Relaxed structures: C3H6N10O3

In C3H6N10O3 at 2 GPa, every O atom was replaced by S, Se or Te. Each began in the structure of C3H6N10O3, and the atoms and the lattice relaxed at 2 GPa within its symmetry.

C3H6N10O3 (P1), at 2 GPa, relaxed in r2SCAN+D3(BJ):
22
Lattice="3.8688 -0.062 -0.0576 1.0892 6.7151 -0.2371 1.6269 1.2339 7.1164" pbc="T T T"
O 0.995 4.965 0.51
O 3.577 6.557 1.039
H 3.74 1.608 1.103
H 1.329 3.421 1.127
N 3.986 5.402 1.217
O 1.634 2.548 1.495
N 4.357 1.83 1.901
N 3.582 4.617 2.183
H 0.803 1.015 2.439
H 3.839 2.429 2.558
C 2.711 5.119 3.078
N 2.09 6.305 3.266
N 2.353 4.305 4.1
N 2.736 3.034 4.338
N 5.223 6.182 4.331
C 5.388 4.968 4.841
H 4.18 7.472 5.116
C 2.209 2.589 5.477
N 2.476 1.372 5.894
N 4.887 4.453 5.975
N 5.234 3.259 6.277
H 3.115 7.706 6.482

C3H6N10Te3 (P1), at 2 GPa, relaxed in r2SCAN+D3(BJ):
22
Lattice="3.8864 -0.1678 0.0622 0.9047 7.7956 -0.5392 1.763 1.1076 8.4858" pbc="T T T"
Te 2.971 7.679 0.1
Te 1.39 5.458 0.204
H 4.202 2.598 0.941
Te 1.688 3.054 1.79
N 4.457 6.208 2.123
N 3.858 5.366 2.821
H 3.68 0.731 2.873
N 4.339 1.338 3.358
H 1.067 0.889 3.827
C 3.141 5.819 3.888
H 3.854 1.993 3.966
N 2.738 7.06 4.201
N 2.585 4.95 4.774
N 2.718 3.611 4.883
N 1.909 7.003 5.258
H 2.51 1.196 5.57
C 1.819 5.72 5.609
C 1.972 3.148 5.889
N 1.977 1.844 6.129
N 4.993 5.008 6.664
N 5.048 3.713 6.802
H 5.247 1.296 6.898

C3H6N10Te3 (P1), at 2 GPa, relaxed in rVV10:
22
Lattice="3.8353 -0.0201 0.0587 1.1927 7.877 -0.5203 1.7778 1.2067 8.5374" pbc="T T T"
Te 1.632 5.561 0.155
Te 2.073 0.082 0.637
H 4.036 2.832 0.957
Te 1.691 3.005 1.711
N 4.71 6.387 2.177
N 4.066 5.521 2.836
H 3.595 0.815 3.008
N 4.258 1.485 3.421
H 1.088 0.94 3.91
C 3.37 5.962 3.94
H 3.794 2.197 4.001
N 3.034 7.219 4.297
N 2.768 5.087 4.81
N 2.852 3.726 4.897
N 2.199 7.172 5.371
H 2.591 1.285 5.566
C 2.039 5.874 5.681
C 2.072 3.265 5.901
N 2.057 1.945 6.127
N 5.118 5.313 6.715
N 5.104 3.985 6.813
H 5.24 1.543 6.871

C3H6N10Te3 (P1), at 2 GPa, relaxed in HSE06+D3(BJ):
22
Lattice="4.0009 -0.2467 0.1072 0.7643 7.7372 -0.5393 1.8888 1.0505 8.4516" pbc="T T T"
Te 2.895 7.564 0.11
Te 1.325 5.427 0.226
H 4.327 2.561 1.041
Te 1.706 3.11 1.812
N 4.411 6.112 2.083
H 3.864 0.63 2.836
N 3.825 5.277 2.787
N 4.495 1.24 3.352
H 1.094 0.869 3.788
C 3.101 5.731 3.851
H 3.971 1.864 3.954
N 2.643 6.952 4.146
N 2.595 4.863 4.755
N 2.781 3.543 4.895
N 5.832 6.631 5.306
H 2.616 1.117 5.6
C 1.807 5.609 5.573
C 2.077 3.06 5.901
N 2.105 1.771 6.17
N 5.134 4.798 6.696
N 5.253 3.547 6.867
H 5.51 1.154 7.012
